Relaxed structures: Nb3Rh

In Nb3Rh, every Nb atom was replaced by Zr, Mo or Hf. Each began in the structure of Nb3Rh, and the atoms and the lattice relaxed within its symmetry.

Nb3Rh (Pm-3n), relaxed in PBEsol (VASP):
{"group": "Pm-3n", "cell": {"a": 5.104}, "sites": [["Nb", "6c", 0, 0.5, 0.25], ["Rh", "2a", 0, 0, 0]]}

Nb3Rh (Pm-3n), relaxed in LDA (GPAW):
{"group": "Pm-3n", "cell": {"a": 5.066}, "sites": [["Nb", "6c", 0, 0.5, 0.25], ["Rh", "2a", 0, 0, 0]]}

Nb3Rh (Pm-3n), relaxed in MS-B86bl (VASP):
{"group": "Pm-3n", "cell": {"a": 5.134}, "sites": [["Nb", "6c", 0, 0.5, 0.25], ["Rh", "2a", 0, 0, 0]]}

Nb3Rh (Pm-3n), relaxed in BLYP (SIESTA):
{"group": "Pm-3n", "cell": {"a": 5.235}, "sites": [["Nb", "6c", 0, 0.5, 0.25], ["Rh", "2a", 0, 0, 0]]}

Zr3Rh (Pm-3n), unstable to distortion according to a learned potential, relaxed in LDA (GPAW):
{"group": "Pm-3n", "cell": {"a": 5.305}, "sites": [["Rh", "2a", 0, 0, 0], ["Zr", "6c", 0, 0.5, 0.25]]}

Zr3Rh (Pm-3n), unstable to distortion according to a learned potential, relaxed in MS-B86bl (VASP):
{"group": "Pm-3n", "cell": {"a": 5.416}, "sites": [["Rh", "2a", 0, 0, 0], ["Zr", "6c", 0, 0.5, 0.25]]}

Mo3Rh (Pm-3n), relaxed in PBEsol (VASP):
{"group": "Pm-3n", "cell": {"a": 4.929}, "sites": [["Mo", "6c", 0, 0.5, 0.25], ["Rh", "2a", 0, 0, 0]]}

Mo3Rh (Pm-3n), relaxed in LDA (GPAW):
{"group": "Pm-3n", "cell": {"a": 4.894}, "sites": [["Mo", "6c", 0, 0.5, 0.25], ["Rh", "2a", 0, 0, 0]]}

Mo3Rh (Pm-3n), relaxed in MS-B86bl (VASP):
{"group": "Pm-3n", "cell": {"a": 4.951}, "sites": [["Mo", "6c", 0, 0.5, 0.25], ["Rh", "2a", 0, 0, 0]]}

Hf3Rh (Pm-3n), unstable to distortion according to a learned potential, relaxed in LDA (GPAW):
{"group": "Pm-3n", "cell": {"a": 5.27}, "sites": [["Hf", "6c", 0, 0.5, 0.25], ["Rh", "2a", 0, 0, 0]]}

Hf3Rh (Pm-3n), unstable to distortion according to a learned potential, relaxed in r2SCAN (VASP):
{"group": "Pm-3n", "cell": {"a": 5.354}, "sites": [["Hf", "6c", 0, 0.5, 0.25], ["Rh", "2a", 0, 0, 0]]}

Hf3Rh (Pm-3n), unstable to distortion according to a learned potential, relaxed in MS-B86bl (VASP):
{"group": "Pm-3n", "cell": {"a": 5.339}, "sites": [["Hf", "6c", 0, 0.5, 0.25], ["Rh", "2a", 0, 0, 0]]}

Hf3Rh (Pm-3n), unstable to distortion according to a learned potential, relaxed in BLYP (SIESTA):
{"group": "Pm-3n", "cell": {"a": 5.455}, "sites": [["Hf", "6c", 0, 0.5, 0.25], ["Rh", "2a", 0, 0, 0]]}

Zr3Rh (Pm-3n), held on the lattice of Nb3Rh, relaxed in PBEsol (VASP):
{"group": "Pm-3n", "cell": {"a": 5.104}, "sites": [["Rh", "2a", 0, 0, 0], ["Zr", "6c", 0, 0.5, 0.25]]}

Zr3Rh (Pm-3n), held on the lattice of Nb3Rh, relaxed in LDA (GPAW):
{"group": "Pm-3n", "cell": {"a": 5.066}, "sites": [["Rh", "2a", 0, 0, 0], ["Zr", "6c", 0, 0.5, 0.25]]}

Zr3Rh (Pm-3n), held on the lattice of Nb3Rh, relaxed in r2SCAN (VASP):
{"group": "Pm-3n", "cell": {"a": 5.145}, "sites": [["Rh", "2a", 0, 0, 0], ["Zr", "6c", 0, 0.5, 0.25]]}

Zr3Rh (Pm-3n), held on the lattice of Nb3Rh, relaxed in MS-B86bl (VASP):
{"group": "Pm-3n", "cell": {"a": 5.134}, "sites": [["Rh", "2a", 0, 0, 0], ["Zr", "6c", 0, 0.5, 0.25]]}
